Relaxed structures from a DFT study of Cu on Ge's site in GeSi (F-43m)

They can include metastable forms and reference structures, such as a clean host or a free molecule. Learned potentials proposed many of the starting structures, and made any amorphous part.

A periodic cell (CuGe26Si27, charge -3), relaxed in r2SCAN:
54
Lattice="-8.3202 0 8.3202 0 8.3202 8.3202 -8.3202 8.3202 0" pbc="T T T"
Si -6.94 6.945 4.112
Si -9.718 9.725 4.137
Si -4.162 4.186 4.157
Ge -5.556 5.579 5.548
Ge -8.324 8.322 5.53
Ge -11.079 11.117 5.558
Si -6.92 4.138 6.92
Si -9.706 6.929 6.931
Si -4.119 6.941 6.936
Si -12.498 9.726 6.922
Si -6.929 9.715 6.929
Si -9.7 12.54 6.941
Ge -8.319 5.519 8.321
Ge -11.106 8.32 8.316
Ge -5.532 8.319 8.324
Ge -8.321 11.11 8.319
Cu -8.314 16.575 8.329
Ge -13.901 11.05 8.367
Ge -11.066 13.897 8.392
Si -15.396 9.591 9.561
Si -9.635 15.386 9.626
Si -9.719 4.138 9.72
Si -12.524 6.946 9.701
Si -6.931 6.929 9.71
Si -9.709 9.715 9.713
Si -4.141 9.726 9.718
Si -12.487 12.463 9.681
Si -6.944 12.544 9.696
Ge -13.92 8.392 11.039
Ge -11.09 5.579 11.085
Ge -8.316 8.319 11.111
Ge -16.592 11.048 11.056
Ge -11.107 11.09 11.117
Ge -5.565 11.118 11.076
Ge -13.867 13.833 11.096
Ge -8.396 13.904 11.056
Ge -11.091 16.593 11.088
Si -9.704 6.941 12.524
Si -12.476 9.654 12.484
Si -6.921 9.726 12.502
Si -15.284 12.464 12.474
Si -9.668 12.464 12.493
Si -12.479 15.243 12.484
Ge -11.038 8.387 13.924
Ge -8.368 11.042 13.911
Ge -13.845 11.09 13.85
Ge -11.091 13.829 13.869
Ge -16.568 13.9 13.9
Ge -13.871 16.594 13.874
Si -12.468 12.463 15.29
Si -15.333 15.387 15.331
Si -9.554 9.575 15.408
Ge -11.051 11.043 16.593
Ge -13.9 13.904 16.565

A periodic cell (CuGe26Si27, charge -1), relaxed in r2SCAN:
54
Lattice="-8.3202 0 8.3202 0 8.3202 8.3202 -8.3202 8.3202 0" pbc="T T T"
Ge -2.702 0.001 2.7
Si -6.925 6.942 4.129
Si -9.689 9.714 4.131
Si -4.162 4.164 4.152
Ge -2.791 2.75 5.528
Ge -11.093 5.556 5.542
Ge -5.546 5.563 5.537
Ge -8.314 8.32 5.529
Ge -8.322 13.866 5.552
Si -6.931 4.158 6.924
Si -9.704 6.945 6.931
Si -4.133 6.941 6.915
Si -12.508 9.709 6.948
Si -6.927 9.709 6.921
Si -9.724 12.454 6.912
Cu -8.311 0.045 8.317
Ge -8.322 5.548 8.317
Ge -11.108 8.316 8.323
Ge -5.534 8.319 8.305
Ge -8.322 11.089 8.315
Ge -11.069 13.875 8.318
Ge -5.574 13.874 8.301
Ge -13.888 11.1 8.354
Si -15.344 9.631 9.625
Si -9.562 15.246 9.566
Si -9.712 4.155 9.706
Si -12.515 6.943 9.709
Si -6.934 6.944 9.698
Si -9.716 9.708 9.708
Si -4.135 9.71 9.682
Si -12.481 12.485 9.699
Si -6.922 12.461 9.712
Ge -11.102 5.564 11.083
Ge -5.543 5.561 11.09
Ge -8.327 8.319 11.096
Ge -13.897 8.383 11.063
Ge -16.6 11.104 11.073
Ge -11.105 11.1 11.101
Ge -5.536 11.072 11.096
Ge -8.329 13.87 11.071
Si -9.721 6.941 12.493
Si -12.477 9.678 12.477
Si -6.951 9.712 12.494
Si -15.252 12.484 12.475
Si -9.702 12.482 12.478
Si -12.478 15.262 12.477
Ge -5.618 8.321 13.929
Ge -11.062 8.38 13.888
Ge -13.852 11.099 13.852
Ge -8.358 11.096 13.88
Si -9.609 9.622 15.331
Si -12.475 12.481 15.254
Si -15.404 15.241 15.374
Ge -11.068 11.09 16.595

A periodic cell (CuGe26Si27, charge -1, atomic moments summing to 1.1 μB), relaxed in r2SCAN:
54
Lattice="-8.3202 0 8.3202 0 8.3202 8.3202 -8.3202 8.3202 0" pbc="T T T"
Ge -2.771 0.016 2.765
Si -4.162 4.171 4.153
Si -6.928 6.935 4.152
Si -9.705 9.72 4.162
Ge -5.55 0.017 5.543
Ge -2.765 2.799 5.548
Ge -8.32 8.316 5.545
Ge -5.561 5.536 5.553
Si -6.941 4.119 6.927
Si -9.704 6.926 6.932
Si -4.16 6.937 6.919
Si -12.471 9.72 6.929
Si -6.936 9.714 6.931
Si -9.702 12.519 6.932
Cu -8.327 0.037 8.307
Ge -8.321 5.518 8.313
Ge -2.751 5.592 8.336
Ge -11.091 8.317 8.317
Ge -5.55 8.316 8.315
Ge -13.89 11.05 8.341
Ge -8.32 11.113 8.313
Si -9.706 4.119 9.694
Si -12.48 6.934 9.708
Si -6.941 6.927 9.696
Si -15.297 9.56 9.662
Si -9.703 9.716 9.698
Si -4.166 9.72 9.697
Si -12.479 12.473 9.694
Si -6.938 12.52 9.695
Si -9.642 15.354 9.654
Ge -11.081 5.534 11.076
Ge -5.549 5.536 11.083
Ge -13.857 8.336 11.097
Ge -8.322 8.317 11.088
Ge -16.61 11.052 11.066
Ge -11.095 11.093 11.093
Ge -5.557 11.116 11.077
Ge -8.348 13.906 11.069
Si -9.716 6.937 12.476
Si -12.48 9.699 12.477
Si -6.937 9.722 12.469
Si -15.261 12.476 12.475
Si -9.695 12.478 12.472
Si -12.481 15.244 12.474
Ge -8.296 5.591 13.88
Ge -11.099 8.343 13.857
Ge -13.863 11.095 13.861
Ge -8.362 11.054 13.876
Ge -11.093 13.854 13.86
Si -9.659 9.576 15.29
Si -12.479 12.478 15.259
Si -15.304 15.353 15.309
Ge -11.077 11.053 16.595
Ge -13.885 13.908 16.608

A periodic cell (CuGe26Si27, charge -2, atomic moments summing to 0.6 μB), relaxed in r2SCAN:
54
Lattice="-8.3202 0 8.3202 0 8.3202 8.3202 -8.3202 8.3202 0" pbc="T T T"
Si -6.936 6.949 4.125
Si -9.707 9.724 4.135
Si -4.165 4.181 4.156
Ge -2.78 2.776 5.541
Ge -5.554 5.574 5.542
Ge -8.324 8.326 5.531
Si -6.929 4.157 6.923
Si -9.709 6.944 6.932
Si -4.134 6.947 6.926
Si -12.506 9.723 6.935
Si -6.931 9.716 6.926
Si -9.716 12.497 6.925
Cu -8.317 0.013 8.325
Ge -8.322 5.542 8.317
Ge -11.109 8.327 8.317
Ge -5.539 8.323 8.316
Ge -8.324 11.103 8.316
Ge -11.075 13.885 8.348
Ge -13.894 11.085 8.358
Si -15.364 9.627 9.602
Si -9.6 15.306 9.593
Si -9.717 4.157 9.71
Si -12.515 6.95 9.704
Si -6.936 6.942 9.706
Si -9.713 9.716 9.709
Si -4.144 9.723 9.7
Si -12.486 12.481 9.695
Si -6.936 12.503 9.705
Ge -11.055 16.624 11.048
Ge -11.098 5.574 11.086
Ge -8.324 8.324 11.104
Ge -13.907 8.385 11.054
Ge -16.604 11.086 11.067
Ge -11.107 11.096 11.109
Ge -5.551 11.101 11.088
Ge -13.866 13.867 11.095
Ge -8.359 13.886 11.069
Si -9.714 6.946 12.506
Si -12.479 9.672 12.481
Si -6.939 9.725 12.496
Si -15.266 12.481 12.475
Si -9.693 12.479 12.486
Si -12.481 15.267 12.48
Ge -11.055 8.382 13.904
Ge -13.853 11.097 13.853
Ge -8.361 11.079 13.893
Ge -16.612 13.883 13.885
Ge -11.096 13.863 13.864
Ge -13.913 16.624 13.905
Si -12.475 12.48 15.268
Si -9.594 9.617 15.362
Si -15.373 15.307 15.358
Ge -11.068 11.077 16.599
Ge -13.895 13.888 16.601

A periodic cell (CuGe63Si64, charge -1), relaxed in r2SCAN:
128
Lattice="-11.0936 0 11.0936 0 11.0936 11.0936 -11.0936 11.0936 0" pbc="T T T"
Ge -2.671 0.002 2.674
Si -9.694 9.713 4.133
Si -12.455 12.49 4.129
Si -4.16 4.159 4.156
Si -6.937 6.934 4.156
Ge -2.771 2.762 5.529
Ge -5.548 5.55 5.545
Ge -13.863 8.331 5.536
Ge -8.324 8.328 5.54
Ge -11.085 11.092 5.527
Si -6.937 4.159 6.932
Si -9.708 6.936 6.929
Si -4.16 6.934 6.932
Si -12.476 9.718 6.924
Si -6.926 9.708 6.925
Si -15.26 12.48 6.93
Si -9.707 12.48 6.925
Si -12.482 15.244 6.92
Ge -5.569 2.76 8.324
Ge -8.324 5.548 8.321
Ge -2.786 5.522 8.309
Ge -13.87 5.562 8.317
Ge -16.653 8.332 8.325
Ge -11.095 8.327 8.315
Ge -5.538 8.33 8.323
Ge -13.872 11.092 8.316
Ge -8.315 11.096 8.313
Ge -11.093 13.865 8.316
Ge -11.097 19.408 8.33
Si -9.711 4.146 9.707
Si -12.477 6.941 9.71
Si -6.931 6.937 9.704
Si -15.264 9.718 9.711
Si -9.705 9.711 9.703
Si -4.13 9.716 9.692
Si -18.065 12.485 9.734
Si -12.485 12.48 9.702
Si -6.926 12.481 9.703
Si -15.27 15.242 9.705
Si -9.707 15.255 9.704
Si -12.498 18.003 9.688
Cu -11.088 0.071 11.09
Ge -11.095 5.543 11.094
Ge -5.543 5.553 11.095
Ge -13.873 8.326 11.092
Ge -8.316 8.327 11.092
Ge -16.661 11.092 11.102
Ge -11.095 11.095 11.091
Ge -5.528 11.093 11.082
Ge -19.441 13.87 11.14
Ge -13.872 13.865 11.093
Ge -8.318 13.866 11.09
Ge -11.095 16.643 11.092
Ge -13.836 19.424 11.092
Ge -8.353 19.423 11.086
Si -12.316 20.791 12.335
Si -20.883 12.413 12.42
Si -12.48 4.144 12.477
Si -15.262 6.937 12.478
Si -9.712 6.942 12.474
Si -18.063 9.717 12.489
Si -12.484 9.711 12.48
Si -6.925 9.718 12.472
Si -15.264 12.481 12.479
Si -9.706 12.48 12.48
Si -4.126 12.486 12.451
Si -6.921 15.245 12.478
Si -18.034 15.264 12.479
Si -12.483 15.255 12.479
Si -15.246 18.034 12.47
Si -9.694 18.008 12.493
Ge -11.095 19.412 13.85
Ge -13.867 5.548 13.859
Ge -8.318 5.566 13.868
Ge -16.654 8.33 13.858
Ge -11.094 8.327 13.869
Ge -5.534 8.333 13.858
Ge -13.875 11.095 13.869
Ge -8.319 11.092 13.867
Ge -19.435 11.152 13.852
Ge -22.141 13.879 13.852
Ge -16.649 13.874 13.868
Ge -11.097 13.865 13.868
Ge -5.53 13.854 13.858
Ge -13.869 16.649 13.867
Ge -8.313 16.618 13.872
Si -15.21 20.811 15.209
Si -12.482 6.935 15.253
Si -15.265 9.708 15.256
Si -9.714 9.717 15.259
Si -18.028 12.474 15.253
Si -12.485 12.48 15.258
Si -6.931 12.479 15.252
Si -9.708 15.245 15.262
Si -20.8 15.268 15.252
Si -15.256 15.255 15.253
Si -18.023 18.043 15.253
Si -12.474 18.029 15.251
Ge -11.091 5.551 16.642
Ge -13.866 8.327 16.64
Ge -8.325 8.331 16.647
Ge -16.641 11.112 16.638
Ge -5.548 11.094 16.638
Ge -19.411 13.874 16.633
Ge -13.87 13.874 16.645
Ge -11.099 16.644 16.635
Ge -16.64 16.653 16.64
Ge -11.105 11.092 16.654
Ge -8.326 13.855 16.652
Si -12.496 9.711 18.047
Si -15.253 12.472 18.025
Si -18.025 15.254 18.025
Si -12.48 15.266 18.026
Si -20.808 18.027 18.025
Si -15.256 18.042 18.026
Si -9.734 12.488 18.053
Si -18.072 20.811 18.068
Ge -13.848 11.149 19.425
Ge -16.632 13.873 19.409
Ge -11.139 13.875 19.427
Ge -19.413 16.648 19.41
Ge -8.423 11.095 19.509
Si -15.248 15.262 20.8
Si -18.035 18.033 20.806
Si -12.399 12.409 20.859
Si -20.968 20.786 20.936
Ge -13.841 13.865 22.137
Ge -16.646 16.645 22.179

A periodic cell (CuGe63Si64, charge -2, atomic moments summing to 0.6 μB), relaxed in r2SCAN:
128
Lattice="-11.0936 0 11.0936 0 11.0936 11.0936 -11.0936 11.0936 0" pbc="T T T"
Si -9.703 9.713 4.124
Si -12.467 12.487 4.127
Si -4.158 4.164 4.157
Si -6.937 6.939 4.157
Ge -5.548 5.551 5.546
Ge -8.329 8.333 5.536
Ge -11.09 11.091 5.525
Ge -13.86 13.857 5.533
Si -6.937 4.163 6.935
Si -9.706 6.935 6.927
Si -4.159 6.939 6.934
Si -12.477 9.715 6.925
Si -6.928 9.709 6.926
Si -15.257 12.486 6.931
Si -9.709 12.479 6.923
Si -12.483 15.254 6.924
Ge -8.328 5.545 8.328
Ge -11.096 8.321 8.317
Ge -5.537 8.333 8.328
Ge -13.87 11.093 8.318
Ge -8.316 11.097 8.316
Ge -16.656 13.856 8.328
Ge -11.092 13.868 8.316
Ge -13.867 16.634 8.32
Si -9.707 4.137 9.707
Si -12.476 6.932 9.711
Si -6.928 6.936 9.705
Si -15.262 9.715 9.711
Si -9.705 9.709 9.704
Si -4.125 9.713 9.702
Si -18.063 12.485 9.721
Si -12.482 12.484 9.705
Si -6.924 12.479 9.709
Si -15.264 15.253 9.704
Si -9.709 15.26 9.707
Si -12.488 18.035 9.699
Cu -11.089 0.037 11.098
Ge -11.093 5.532 11.094
Ge -13.87 8.321 11.092
Ge -8.317 8.321 11.095
Ge -16.663 11.092 11.097
Ge -11.094 11.094 11.093
Ge -5.525 11.092 11.091
Ge -19.439 13.854 11.142
Ge -13.872 13.868 11.095
Ge -8.317 13.868 11.091
Ge -16.638 16.642 11.102
Ge -11.094 16.652 11.093
Ge -13.839 19.429 11.119
Si -20.892 12.404 12.397
Si -12.352 20.842 12.356
Si -12.48 4.137 12.48
Si -15.261 6.936 12.482
Si -9.711 6.933 12.476
Si -18.065 9.714 12.482
Si -12.483 9.709 12.482
Si -6.925 9.715 12.476
Si -15.264 12.479 12.478
Si -9.706 12.484 12.481
Si -4.126 12.485 12.468
Si -18.032 15.256 12.473
Si -12.48 15.26 12.479
Si -6.926 15.254 12.482
Si -15.248 18.033 12.47
Si -9.702 18.037 12.485
Ge -19.444 11.149 13.839
Ge -22.14 13.858 13.846
Ge -11.121 19.427 13.841
Ge -13.801 22.163 13.803
Ge -13.86 5.546 13.859
Ge -16.653 8.334 13.857
Ge -11.092 8.321 13.87
Ge -13.871 11.097 13.871
Ge -8.319 11.092 13.869
Ge -16.65 13.868 13.87
Ge -11.096 13.868 13.871
Ge -5.533 13.857 13.859
Ge -19.411 16.643 13.87
Ge -13.869 16.646 13.871
Ge -8.322 16.636 13.864
Ge -16.633 19.416 13.865
Si -18.033 12.465 15.248
Si -20.808 15.258 15.25
Si -12.469 18.032 15.25
Si -15.229 20.813 15.229
Si -12.483 6.935 15.258
Si -15.262 9.709 15.258
Si -9.712 9.715 15.262
Si -12.478 12.479 15.264
Si -6.931 12.485 15.255
Si -15.252 15.249 15.254
Si -9.705 15.255 15.261
Si -18.026 18.035 15.255
Ge -13.86 8.332 16.648
Ge -16.64 11.111 16.641
Ge -19.411 13.868 16.631
Ge -22.178 16.642 16.643
Ge -16.64 16.641 16.641
Ge -11.103 16.641 16.639
Ge -19.416 19.416 16.648
Ge -13.865 19.415 16.633
Ge -16.64 22.184 16.64
Ge -11.096 11.093 16.663
Ge -13.868 13.868 16.652
Ge -8.327 13.858 16.652
Si -15.247 12.464 18.034
Si -18.027 15.249 18.029
Si -12.47 15.255 18.034
Si -20.811 18.032 18.031
Si -15.253 18.033 18.028
Si -12.486 9.713 18.059
Si -9.719 12.487 18.059
Si -18.052 20.813 18.052
Ge -13.837 11.146 19.443
Ge -16.629 13.868 19.412
Ge -11.139 13.853 19.439
Ge -19.411 16.646 19.411
Ge -13.868 16.64 19.413
Ge -22.164 19.426 19.437
Ge -16.648 19.415 19.416
Ge -19.48 22.163 19.478
Si -15.245 15.253 20.811
Si -18.032 18.033 20.812
Si -12.385 12.396 20.888
Si -20.933 20.842 20.921
Ge -13.838 13.849 22.141
Ge -16.642 16.641 22.178
Ge -19.444 19.43 22.158

A periodic cell (CuGe63Si64, charge -3), relaxed in r2SCAN:
128
Lattice="-11.0936 0 11.0936 0 11.0936 11.0936 -11.0936 11.0936 0" pbc="T T T"
Si -9.713 9.714 4.122
Si -12.482 12.479 4.123
Si -4.16 4.162 4.156
Si -6.937 6.942 4.154
Ge -5.549 5.553 5.543
Ge -8.333 8.337 5.532
Ge -11.1 11.095 5.527
Ge -13.858 13.86 5.536
Si -6.936 4.162 6.932
Si -9.702 6.935 6.928
Si -4.16 6.94 6.933
Si -12.486 9.707 6.922
Si -6.934 9.705 6.931
Si -15.26 12.486 6.925
Si -9.711 12.481 6.921
Si -12.486 15.261 6.929
Ge -8.331 5.541 8.328
Ge -2.762 5.566 8.33
Ge -11.099 8.32 8.316
Ge -5.538 8.334 8.33
Ge -13.873 11.094 8.314
Ge -8.321 11.1 8.317
Ge -16.649 13.86 8.328
Ge -11.093 13.873 8.316
Si -9.708 4.13 9.707
Si -12.482 6.924 9.705
Si -6.932 6.934 9.701
Si -15.264 9.706 9.7
Si -9.706 9.705 9.703
Si -4.129 9.713 9.71
Si -18.061 12.48 9.705
Si -12.485 12.485 9.701
Si -6.925 12.481 9.709
Si -15.256 15.262 9.699
Si -9.708 15.266 9.704
Si -12.476 18.067 9.71
Ge -11.094 5.532 11.093
Ge -13.871 8.319 11.088
Ge -8.319 8.32 11.096
Ge -16.656 11.096 11.087
Ge -11.095 11.096 11.091
Ge -5.533 11.094 11.098
Ge -19.449 13.834 11.139
Ge -13.87 13.873 11.093
Ge -8.319 13.873 11.09
Ge -16.643 16.641 11.1
Ge -11.095 16.659 11.092
Ge -13.841 19.446 11.143
Cu -11.093 22.175 11.097
Si -20.91 12.371 12.365
Si -12.377 20.9 12.373
Si -12.48 4.128 12.477
Si -15.258 6.933 12.483
Si -9.706 6.923 12.481
Si -18.062 9.714 12.473
Si -12.483 9.705 12.48
Si -6.926 9.705 12.484
Si -15.263 12.481 12.475
Si -9.705 12.485 12.481
Si -4.127 12.479 12.478
Si -18.035 15.243 12.458
Si -12.482 15.265 12.479
Si -6.933 15.261 12.484
Si -15.249 18.031 12.462
Si -9.714 18.067 12.473
Ge -19.448 11.147 13.831
Ge -22.14 13.832 13.828
Ge -11.148 19.446 13.837
Ge -13.833 22.136 13.829
Ge -13.858 5.54 13.855
Ge -16.652 8.336 13.852
Ge -11.09 8.319 13.868
Ge -13.869 11.099 13.867
Ge -8.318 11.095 13.87
Ge -16.651 13.869 13.867
Ge -11.097 13.873 13.869
Ge -5.539 13.859 13.855
Ge -19.412 16.625 13.869
Ge -13.875 16.648 13.872
Ge -8.334 16.659 13.853
Ge -16.629 19.408 13.873
Si -18.033 12.463 15.246
Si -20.823 15.243 15.243
Si -18.032 18.026 15.249
Si -12.465 18.03 15.248
Si -15.244 20.821 15.243
Si -12.485 6.933 15.255
Si -15.255 9.704 15.253
Si -9.702 9.705 15.262
Si -12.478 12.48 15.262
Si -6.929 12.486 15.257
Si -15.254 15.247 15.253
Si -9.702 15.261 15.254
Ge -13.856 8.335 16.649
Ge -16.641 11.1 16.64
Ge -19.413 13.87 16.628
Ge -8.331 13.86 16.647
Ge -22.179 16.641 16.638
Ge -16.641 16.639 16.64
Ge -11.101 16.64 16.642
Ge -13.875 19.408 16.628
Ge -16.642 22.174 16.639
Ge -11.089 11.094 16.655
Ge -13.869 13.868 16.651
Ge -19.408 19.409 16.653
Si -15.247 12.461 18.033
Si -18.028 15.248 18.027
Si -12.46 15.242 18.035
Si -20.819 18.032 18.033
Si -15.25 18.025 18.03
Si -18.038 20.822 18.037
Si -12.476 9.712 18.059
Si -9.708 12.48 18.059
Ge -13.833 11.144 19.448
Ge -16.63 13.869 19.411
Ge -19.408 16.649 19.407
Ge -13.87 16.624 19.411
Ge -22.136 19.449 19.443
Ge -16.653 19.408 19.406
Ge -19.451 22.139 19.448
Ge -11.141 13.832 19.45
Si -15.245 15.242 20.821
Si -18.034 18.033 20.817
Si -12.365 12.366 20.913
Si -20.908 20.907 20.906
Ge -13.83 13.83 22.137
Ge -19.446 19.449 22.134
Ge -16.64 16.641 22.178

A periodic cell (CuGe63Si64, charge -1), relaxed in r2SCAN:
128
Lattice="-11.0936 0 11.0936 0 11.0936 11.0936 -11.0936 11.0936 0" pbc="T T T"
Ge -5.568 8.333 2.766
Si -9.714 9.713 4.143
Si -4.163 4.163 4.161
Si -6.941 6.937 4.159
Si -12.494 12.496 4.155
Ge -5.55 5.549 5.546
Ge -8.327 8.33 5.542
Ge -11.101 11.102 5.532
Ge -2.779 2.779 5.555
Ge -2.773 8.333 5.559
Si -6.94 4.162 6.935
Si -9.71 6.937 6.931
Si -4.162 6.936 6.937
Si -12.482 9.713 6.926
Si -6.933 9.711 6.934
Si -15.265 12.485 6.936
Si -9.712 12.482 6.927
Si -12.484 15.262 6.935
Ge -5.565 2.769 8.329
Ge -8.326 5.549 8.324
Ge -11.1 8.324 8.318
Ge -5.538 8.331 8.328
Ge -13.874 11.094 8.316
Ge -8.321 11.101 8.319
Ge -11.095 13.87 8.318
Ge -13.862 16.65 8.329
Si -9.714 4.151 9.708
Si -12.483 6.934 9.709
Si -6.933 6.938 9.707
Si -15.263 9.709 9.704
Si -9.707 9.709 9.705
Si -4.137 9.718 9.713
Si -18.063 12.465 9.7
Si -12.484 12.48 9.702
Si -6.928 12.482 9.709
Si -15.258 15.254 9.704
Si -9.706 15.259 9.703
Si -12.465 18.051 9.7
Ge -11.1 5.542 11.097
Ge -5.546 5.549 11.093
Ge -13.875 8.323 11.092
Ge -8.32 8.324 11.097
Ge -16.66 11.092 11.088
Ge -11.096 11.095 11.092
Ge -5.532 11.103 11.097
Ge -19.466 13.823 11.107
Ge -13.87 13.867 11.092
Ge -8.32 13.871 11.092
Ge -11.092 16.649 11.091
Ge -13.813 19.46 11.108
Si -20.954 12.424 12.417
Si -12.387 20.917 12.422
Si -12.495 4.164 12.49
Si -15.267 6.941 12.481
Si -9.711 6.933 12.479
Si -18.064 9.706 12.461
Si -12.483 9.706 12.48
Si -6.927 9.715 12.477
Si -15.263 12.475 12.472
Si -9.704 12.48 12.48
Si -4.146 12.495 12.485
Si -18.046 15.24 12.467
Si -12.478 15.256 12.475
Si -6.934 15.26 12.48
Si -15.235 18.046 12.467
Si -9.704 18.05 12.467
Ge -19.468 11.115 13.816
Ge -11.11 19.441 13.835
Ge -13.843 22.177 13.844
Ge -11.088 2.776 13.862
Ge -8.319 5.543 13.862
Ge -13.875 5.56 13.87
Ge -11.095 8.322 13.87
Ge -5.535 8.326 13.859
Ge -13.871 11.096 13.865
Ge -8.319 11.093 13.87
Ge -16.65 13.865 13.859
Ge -11.094 13.867 13.866
Ge -5.551 13.869 13.865
Ge -13.864 16.648 13.86
Ge -8.329 16.648 13.858
Si -18.046 12.473 15.233
Si -15.253 15.252 15.247
Si -18.02 18.028 15.243
Si -12.473 18.036 15.242
Si -15.245 20.812 15.243
Si -12.486 6.94 15.262
Si -15.26 9.708 15.253
Si -9.706 9.706 15.258
Si -12.477 12.476 15.257
Si -6.934 12.483 15.257
Si -20.807 15.258 15.25
Si -9.706 15.256 15.253
Ge -11.092 5.544 16.634
Ge -16.642 11.1 16.639
Ge -5.543 11.091 16.634
Ge -19.416 13.866 16.629
Ge -13.865 13.866 16.642
Ge -8.329 13.863 16.647
Ge -16.637 16.639 16.636
Ge -11.096 16.643 16.637
Ge -19.405 19.407 16.635
Ge -13.864 19.417 16.627
Ge -11.09 11.093 16.652
Si -15.235 12.473 18.041
Si -18.024 15.248 18.022
Si -12.474 15.249 18.031
Si -20.8 18.018 18.013
Si -15.248 18.029 18.021
Si -18.022 20.801 18.018
Si -12.467 9.707 18.053
Si -9.704 12.472 18.051
Ge -11.113 13.844 19.438
Ge -16.631 13.866 19.412
Ge -19.407 16.639 19.403
Ge -13.865 16.637 19.41
Ge -22.137 19.414 19.411
Ge -16.64 19.408 19.405
Ge -19.431 22.134 19.42
Ge -13.814 11.118 19.46
Si -15.249 15.256 20.805
Si -18.023 18.022 20.798
Si -12.393 12.437 20.918
Si -20.877 20.854 20.857
Ge -19.43 19.419 22.131
Cu -22.153 22.165 22.144
Ge -13.851 13.863 22.166
Ge -16.639 16.639 22.179

A periodic cell (CuGe63Si64, charge -2, atomic moments summing to 0.6 μB), relaxed in r2SCAN:
128
Lattice="-11.0936 0 11.0936 0 11.0936 11.0936 -11.0936 11.0936 0" pbc="T T T"
Si -9.702 9.708 4.137
Si -12.481 12.488 4.135
Si -4.159 4.162 4.159
Si -6.936 6.934 4.158
Ge -5.549 5.548 5.549
Ge -8.326 8.326 5.543
Ge -11.093 11.099 5.525
Ge -13.865 13.86 5.542
Si -6.939 4.158 6.937
Si -9.704 6.93 6.931
Si -4.158 6.934 6.936
Si -12.476 9.713 6.923
Si -6.929 9.704 6.929
Si -15.263 12.481 6.932
Si -9.707 12.478 6.926
Si -12.482 15.255 6.929
Ge -8.33 5.54 8.33
Ge -11.095 8.321 8.316
Ge -5.542 8.326 8.326
Ge -13.873 11.09 8.318
Ge -8.316 11.095 8.316
Ge -16.66 13.854 8.332
Ge -11.092 13.868 8.318
Ge -13.863 16.642 8.327
Si -9.711 4.136 9.712
Si -12.478 6.932 9.71
Si -6.931 6.93 9.704
Si -15.267 9.711 9.711
Si -9.705 9.707 9.705
Si -4.134 9.708 9.703
Si -18.07 12.471 9.711
Si -12.485 12.481 9.704
Si -6.925 12.478 9.707
Si -15.263 15.252 9.705
Si -9.709 15.258 9.709
Si -12.474 18.047 9.699
Cu -11.06 0.013 11.06
Ge -11.095 5.537 11.095
Ge -13.873 8.321 11.093
Ge -8.316 8.322 11.095
Ge -16.665 11.095 11.097
Ge -11.095 11.096 11.094
Ge -5.524 11.099 11.091
Ge -19.458 13.831 11.134
Ge -13.872 13.867 11.095
Ge -8.317 13.868 11.091
Ge -16.639 16.646 11.102
Ge -11.094 16.652 11.095
Ge -13.817 19.458 11.116
Si -20.922 12.401 12.416
Si -12.38 20.933 12.38
Si -12.483 4.145 12.482
Si -15.262 6.934 12.483
Si -9.709 6.933 12.477
Si -18.063 9.703 12.475
Si -12.484 9.707 12.483
Si -6.921 9.713 12.475
Si -15.263 12.477 12.479
Si -9.704 12.481 12.483
Si -4.135 12.488 12.481
Si -18.037 15.246 12.472
Si -12.479 15.256 12.478
Si -6.929 15.255 12.482
Si -15.231 18.046 12.465
Si -9.699 18.047 12.474
Ge -19.447 11.131 13.836
Ge -11.114 19.459 13.817
Ge -13.836 22.158 13.836
Ge -13.862 5.549 13.862
Ge -8.32 5.546 13.867
Ge -16.652 8.332 13.86
Ge -11.093 8.322 13.872
Ge -13.872 11.096 13.871
Ge -8.318 11.09 13.87
Ge -22.152 13.86 13.85
Ge -16.645 13.872 13.868
Ge -11.096 13.868 13.871
Ge -5.542 13.859 13.865
Ge -8.328 16.641 13.863
Ge -13.864 16.65 13.864
Ge -16.625 19.42 13.865
Si -18.035 12.474 15.244
Si -15.25 15.257 15.249
Si -18.022 18.032 15.248
Si -12.465 18.048 15.232
Si -15.244 20.824 15.244
Si -12.483 6.934 15.261
Si -15.258 9.704 15.259
Si -9.711 9.711 15.266
Si -12.48 12.477 15.262
Si -6.933 12.48 15.262
Si -20.812 15.257 15.254
Si -9.705 15.251 15.262
Ge -16.641 11.104 16.641
Ge -19.414 13.871 16.632
Ge -13.868 13.872 16.645
Ge -22.178 16.644 16.642
Ge -16.638 16.641 16.639
Ge -11.102 16.645 16.639
Ge -19.408 19.412 16.644
Ge -13.865 19.421 16.625
Ge -16.64 22.175 16.639
Ge -13.86 8.331 16.652
Ge -11.099 11.095 16.663
Ge -8.333 13.853 16.658
Si -15.243 12.475 18.034
Si -12.472 15.246 18.038
Si -18.028 15.251 18.027
Si -20.807 18.029 18.03
Si -15.248 18.034 18.022
Si -18.031 20.813 18.03
Si -12.476 9.704 18.064
Si -9.711 12.469 18.068
Ge -13.835 11.133 19.447
Ge -16.632 13.872 19.413
Ge -19.411 16.642 19.411
Ge -13.868 16.64 19.412
Ge -22.136 19.427 19.432
Ge -16.645 19.413 19.408
Ge -19.439 22.129 19.439
Ge -11.132 13.831 19.457
Si -15.254 15.259 20.811
Si -18.03 18.029 20.807
Si -12.418 12.403 20.923
Si -20.888 20.865 20.889
Ge -19.432 19.426 22.136
Ge -13.853 13.861 22.152
Ge -16.642 16.644 22.177
